Relaxed structures: SiSn

Films of SiSn with (11-20) faces were cut to different thicknesses. Hydrogen caps every broken bond. The in-plane lattice was held at the bulk's, and all atoms relaxed.

The (11-20) surface of SiSn (P63mc), 4.2 Å film, hydrogen-capped, relaxed in r2SCAN (VASP):
16
Lattice="7.338 0 0 0 6.9908 0 0 0 17.9634" pbc="T T F"
H 5.307 0.553 6.543
H 2.031 4.049 6.543
H 1.913 0.397 6.742
H 5.425 3.893 6.742
Sn 1.211 3.481 7.945
Sn 6.127 6.976 7.945
Si 1.205 0.893 7.957
Si 6.133 4.388 7.957
Si 4.874 0.893 10.006
Sn 4.88 3.481 10.019
Si 2.464 4.388 10.006
Sn 2.458 6.976 10.019
H 5.582 0.397 11.221
H 1.756 3.893 11.221
H 1.638 0.553 11.42
H 5.7 4.049 11.42

The (11-20) surface of SiSn (P63mc), 4.2 Å film, hydrogen-capped, relaxed in PBEsol (VASP):
16
Lattice="7.3156 0 0 0 6.9634 0 0 0 17.9634" pbc="T T F"
H 5.285 0.558 6.537
H 2.031 4.04 6.537
H 1.918 0.385 6.737
H 5.398 3.867 6.737
Sn 1.21 3.471 7.944
Sn 6.106 6.952 7.944
Si 1.2 0.889 7.962
Si 6.116 4.371 7.962
Si 4.858 0.889 10.002
Sn 4.868 3.471 10.019
Si 2.458 4.371 10.002
Sn 2.448 6.952 10.019
H 5.576 0.385 11.227
H 1.74 3.867 11.227
H 1.627 0.558 11.426
H 5.689 4.04 11.426

The (11-20) surface of SiSn (P63mc), 6.3 Å film, hydrogen-capped, relaxed in r2SCAN (VASP):
20
Lattice="7.338 0 0 0 6.9908 0 0 0 20.0743" pbc="T T F"
H 5.301 0.553 6.543
H 2.037 4.048 6.543
H 1.913 0.399 6.736
H 5.425 3.894 6.736
Sn 1.216 3.482 7.946
Sn 6.122 6.977 7.946
Si 1.208 0.889 7.956
Si 6.13 4.384 7.956
Si 4.891 0.88 10.037
Sn 4.882 3.486 10.037
Si 2.447 4.375 10.037
Sn 2.456 6.981 10.037
Si 1.208 0.889 12.118
Sn 1.216 3.482 12.128
Si 6.13 4.384 12.118
Sn 6.122 6.977 12.128
H 1.913 0.399 13.339
H 5.425 3.894 13.339
H 5.301 0.553 13.532
H 2.037 4.048 13.532

The (11-20) surface of SiSn (P63mc), 6.3 Å film, hydrogen-capped, relaxed in PBEsol (VASP):
20
Lattice="7.3156 0 0 0 6.9634 0 0 0 20.0743" pbc="T T F"
H 5.277 0.559 6.544
H 2.038 4.04 6.544
H 1.917 0.388 6.731
H 5.398 3.869 6.731
Si 1.204 0.885 7.962
Sn 1.214 3.47 7.951
Si 6.112 4.366 7.962
Sn 6.102 6.952 7.951
Si 4.876 0.876 10.037
Sn 4.868 3.474 10.037
Si 2.439 4.357 10.037
Sn 2.447 6.956 10.037
Si 1.204 0.885 12.112
Sn 1.214 3.47 12.123
Si 6.112 4.366 12.112
Sn 6.102 6.952 12.123
H 1.917 0.388 13.343
H 5.398 3.869 13.343
H 5.277 0.559 13.53
H 2.038 4.04 13.53

The (11-20) surface of SiSn (P63mc), 8.4 Å film, hydrogen-capped, relaxed in r2SCAN (VASP):
24
Lattice="7.338 0 0 0 6.9908 0 0 0 22.1851" pbc="T T F"
H 5.297 0.553 6.54
H 2.041 4.048 6.54
H 1.913 0.398 6.732
H 5.425 3.893 6.732
Sn 1.217 3.482 7.943
Sn 6.121 6.977 7.943
Si 1.206 0.89 7.951
Si 6.132 4.385 7.951
Si 4.893 0.877 10.039
Sn 4.887 3.488 10.038
Si 2.445 4.372 10.039
Sn 2.451 6.983 10.038
Si 1.224 0.877 12.146
Sn 1.218 3.488 12.147
Si 6.114 4.372 12.146
Sn 6.12 6.983 12.147
Si 4.875 0.89 14.234
Sn 4.886 3.482 14.242
Si 2.463 4.385 14.234
Sn 2.452 6.977 14.242
H 5.582 0.398 15.453
H 1.756 3.893 15.453
H 1.628 0.553 15.645
H 5.71 4.048 15.645

The (11-20) surface of SiSn (P63mc), 8.4 Å film, hydrogen-capped, relaxed in PBEsol (VASP):
24
Lattice="7.3156 0 0 0 6.9634 0 0 0 22.1851" pbc="T T F"
H 5.273 0.558 6.543
H 2.042 4.04 6.543
H 1.92 0.386 6.733
H 5.396 3.868 6.733
Sn 1.214 3.471 7.949
Sn 6.102 6.952 7.949
Si 1.202 0.886 7.961
Si 6.114 4.367 7.961
Si 4.878 0.873 10.041
Sn 4.874 3.475 10.043
Si 2.438 4.355 10.041
Sn 2.442 6.957 10.043
Si 1.22 0.873 12.144
Sn 1.216 3.475 12.142
Si 6.096 4.355 12.144
Sn 6.1 6.957 12.142
Si 4.86 0.886 14.224
Sn 4.872 3.471 14.236
Si 2.456 4.367 14.224
Sn 2.444 6.952 14.236
H 5.577 0.386 15.452
H 1.738 3.868 15.452
H 1.616 0.558 15.642
H 5.7 4.04 15.642
